Relaxed structures: MnBiSbTe4

One point defect at a time was put into a sheet of MnBiSbTe4: Te vacancy (next to 3 Mn and 3 Sb); Te vacancy (next to 3 Sb). The perfect cell has 28 atoms. Its lattice was held, and the atoms relaxed.

A neutral Te vacancy (next to 3 Mn and 3 Sb) in a sheet of MnBiSbTe4, 28-atom cell, spin-polarized, relaxed in PBEsol (GPAW):
27
Lattice="8.4324 0 0 -4.2162 7.3027 0 0 0 23.6937" pbc="T T F"
Te 2.052 3.598 6.529
Te -0.074 7.281 6.529
Te 4.204 7.296 6.537
Te -2.069 3.674 6.856
Sb 2.038 6.045 8.149
Sb 4.199 2.424 8.174
Sb 0.252 2.212 8.365
Sb -2.175 6.415 8.365
Te 6.312 1.161 10.231
Te 0.014 4.876 10.236
Te 4.162 4.886 10.231
Mn 6.302 3.638 11.632
Mn 2.088 3.837 11.8
Mn 0.15 7.193 11.8
Mn 4.093 7.232 11.758
Te 0.027 2.414 13.091
Te 4.162 2.403 13.086
Te -2.112 6.119 13.091
Te 2.133 6.1 13.405
Bi 2.102 1.214 15.246
Bi 6.324 1.274 15.397
Bi -0.034 4.849 15.384
Bi 4.265 4.84 15.397
Te 0.005 0.003 17.081
Te 4.2 0.01 17.075
Te 2.108 3.633 17.075
Te -2.093 3.66 17.25

A neutral Te vacancy (next to 3 Sb) in a sheet of MnBiSbTe4, 28-atom cell, spin-polarized, relaxed in PBEsol (GPAW):
27
Lattice="8.4324 0 0 -4.2162 7.3027 0 0 0 23.6937" pbc="T T F"
Te -2.069 3.674 6.607
Te 2.069 3.674 6.607
Te 0 7.257 6.607
Sb 0 2.292 8.178
Sb 4.216 2.434 8.182
Sb -2.231 6.156 8.178
Sb 2.231 6.156 8.178
Te 0 4.868 10.15
Te 2.119 1.224 10.275
Te 6.313 1.224 10.275
Te 4.216 4.856 10.275
Mn 0 0 11.739
Mn -2.079 3.668 11.736
Mn 2.079 3.668 11.736
Mn 0 7.269 11.736
Te 0 2.444 13.228
Te 4.216 2.434 13.23
Te -2.1 6.081 13.228
Te 2.1 6.081 13.228
Bi 2.11 1.218 15.399
Bi 6.323 1.218 15.399
Bi 0 4.868 15.391
Bi 4.216 4.867 15.399
Te 0 0 17.173
Te 4.216 0.001 17.157
Te 2.109 3.651 17.157
Te 6.323 3.651 17.157
